Crystal record: Mg8ScPt6 (R-3)

The starting structure is a calculated one from the Alexandria database (agm006042038).

Our DFT code relaxed the cell in r2SCAN, with our DFT code's soft PAW datasets, plane waves to 500 eV, Gaussian smearing of 0.1 eV. That geometry also served for the hybrid HSE06 (our DFT code). A copy was also relaxed with PBEsol (our DFT code).

Computing times, on virtual CPUs of a shared AMD EPYC server
Method | k-points | One run
r2SCAN (our DFT code) | 5×5×5 | 70 s on 1 CPU
r2SCAN (VASP) | 5×5×5 | not given
PBEsol (our DFT code) | 5×5×5 | 39 s on 1 CPU
rMS-RPBEl (VASP) | 5×5×5 | not given
r2SCAN+SOC (our DFT code) | 5×5×5 | 92 s on 2 CPUs
HSE06 (our DFT code) | 5×5×5 | 45 s on 8 CPUs
One run is the wall time to compute the 15-atom cell from scratch, at fixed geometry with those k-points, plus any analysis of its bands, orbitals and charges, which differs between methods.

HSE06 tends to make a metal's bands too wide and its moments too large, so a GGA is often nearer to measurement. The density of states is a broadened average over interpolated bands, and can be 20% or more from the value at the Fermi level itself.

The crystal is trigonal (R-3). Its primitive cell in POSCAR format:
Mg8ScPt6
1.0
0 4.4457 -5.4367
3.85 -2.2228 -5.4367
-3.85 -2.2228 -5.4367
Mg Sc Pt
8 1 6
Direct
0.6663 0.6663 0.6663
0.3337 0.3337 0.3337
0.1145 0.4549 0.7826
0.8855 0.5451 0.2174
0.4549 0.7826 0.1145
0.5451 0.2174 0.8855
0.7826 0.1145 0.4549
0.2174 0.8855 0.5451
0 0 0
0.0523 0.7173 0.3845
0.9477 0.2827 0.6155
0.7173 0.3845 0.0523
0.2827 0.6155 0.9477
0.3845 0.0523 0.7173
0.6155 0.9477 0.2827

Formation energy (eV/atom): r2SCAN gives −0.815, PBEsol gives −0.715
Volume per atom (Å³): r2SCAN gives 18.61, PBEsol gives 18.46
Bulk modulus (GPa): PBEsol gives 95
Density of states within 0.4 eV of E_F (states/eV per atom): r2SCAN gives 0.37, HSE06 gives 0.32, PBEsol gives 0.39
Shear modulus (GPa): PBEsol gives 40
Debye temperature from elasticity (K): PBEsol gives 275

It has no band gap in r2SCAN. It has none in HSE06 either.

At 0 K, PBEsol finds no imaginary vibration at the zone centre.